SrNiPdSn (P-6m2)

This crystal was derived from SrNiCuSi (R3m) by replacing Cu by Pd, then relaxing it anew from a structure of space group P-6m2, then replacing Si by Sn.

VASP relaxed the cell in r2SCAN, with PBE PAW potentials (Ni, Sr_sv, Pd, Sn_d), a 500 eV cutoff, Gaussian smearing of 0.1 eV. That geometry also served for the hybrid HSE06 (VASP). A copy was also relaxed with PBEsol (VASP) and the machine-learned potential SevenNet-0.

Computing times, on virtual CPUs of a shared Intel Xeon server
Method | k-points | One run
r2SCAN (VASP) | 11×11×4 | not given
r2SCAN (GPAW) | 11×11×4 | 9.6 min on 8 CPUs
PBEsol (VASP) | 11×11×4 | not given
LAK (VASP) | 11×11×4 | not given
HSE06 (VASP) | 10×10×4 | not given
SevenNet-0 | n/a | under 1 s on 1 CPU
One run is the wall time to compute the 8-atom cell from scratch, at fixed geometry with those k-points, plus any analysis of its bands, orbitals and charges, which differs between methods. HSE06 (VASP) takes its exact exchange from every second k-point along each axis.

The properties listed below are for a state with no moment on Ni. HSE06 tends to make a metal's bands too wide and its moments too large, so a GGA is often nearer to measurement. The density of states is a broadened average over interpolated bands, and can be 20% or more from the value at the Fermi level itself.

The crystal is hexagonal (P-6m2). Its primitive cell in POSCAR format:
SrNiPdSn
1.0
4.4785 0 0
-2.2393 3.8785 0
0 0 10.5631
Sn Ni Pd Sr
2 2 2 2
Direct
0.6667 0.3333 0.261
0.6667 0.3333 0.739
0 0 0.283
0 0 0.717
0.3333 0.6667 0.2047
0.3333 0.6667 0.7953
0 0 0
0.3333 0.6667 0.5

At 0 K, SevenNet-0 finds no imaginary vibration in a supercell of 32 atoms.

Property | Method and value
Formation energy (eV/atom) | r2SCAN gives −0.516, PBEsol gives −0.505, SevenNet-0 gives −0.511
Volume per atom (Å³) | r2SCAN gives 22.94, PBEsol gives 22.29, SevenNet-0 gives 22.74
Bulk modulus (GPa) | SevenNet-0 gives 48
Density of states at E_F (states/eV per atom) | r2SCAN gives 0.57, HSE06 gives 0.44, PBEsol gives 0.59

It has no band gap in r2SCAN. It has none in HSE06 either.